Relaxed structures: In2AlNSb2

Films of In2AlNSb2 with (11-20) faces were cut to different thicknesses. Each has the bulk's composition, and bare surfaces. Indices refer to the conventional cell of the ordered crystal (P3m1). The in-plane lattice was held at the bulk's, and all atoms relaxed.

The (11-20) surface of In2AlNSb2 (P3m1), 4.1 Å film, relaxed in PBEsol (VASP):
12
Lattice="10.3852 0 0 0 7.1573 0 0 0 15.0664" pbc="T T F"
Sb 4.616 5.954 5.915
Sb 0.782 1.709 6.019
In 3.268 0.964 7.172
In 7.055 5.533 7.292
N 8.116 3.72 7.368
Al 9.915 3.592 7.482
Al 9.915 0.014 7.584
N 8.116 0.141 7.698
In 7.055 1.954 7.774
In 3.268 4.543 7.895
Sb 0.782 5.288 9.047
Sb 4.616 2.375 9.151

The (11-20) surface of In2AlNSb2 (P3m1), 6.2 Å film, relaxed in PBEsol (VASP):
18
Lattice="10.3852 0 0 0 7.1573 0 0 0 17.1329" pbc="T T F"
Sb 4.661 5.795 5.93
Sb 0.342 1.105 6.098
In 3.137 0.915 6.623
Al 9.875 3.485 6.908
N 8.107 3.821 6.986
In 7.295 5.79 7.003
N 8.011 0.106 8.566
Al 9.898 0.264 8.566
Sb 4.508 2.423 8.566
In 7.367 2.455 8.566
Sb 0.885 5.063 8.566
In 3.753 5.125 8.566
N 8.107 3.821 10.147
In 7.295 5.79 10.13
Al 9.875 3.485 10.225
In 3.137 0.915 10.51
Sb 0.342 1.105 11.035
Sb 4.661 5.795 11.203

The (11-20) surface of In2AlNSb2 (P3m1), 8.3 Å film, relaxed in PBEsol (VASP):
24
Lattice="10.3852 0 0 0 7.1573 0 0 0 19.1993" pbc="T T F"
Sb 4.705 5.822 5.795
Sb 0.353 1.154 6.005
In 3.128 0.845 6.665
Al 9.841 3.451 7.018
N 8.091 3.821 7.247
In 7.164 5.748 7.263
In 3.552 4.943 8.238
Al 9.911 0.194 8.412
N 8.039 0.077 8.64
Sb 4.557 2.36 8.551
In 7.402 2.376 8.66
Sb 0.761 4.996 8.653
Sb 0.761 1.417 10.547
In 7.402 5.954 10.539
N 8.039 3.656 10.56
Sb 4.557 5.939 10.648
Al 9.911 3.772 10.788
In 3.552 1.365 10.962
In 7.164 2.169 11.936
N 8.091 0.242 11.952
Al 9.841 7.03 12.181
In 3.128 4.423 12.534
Sb 0.353 4.732 13.194
Sb 4.705 2.244 13.404
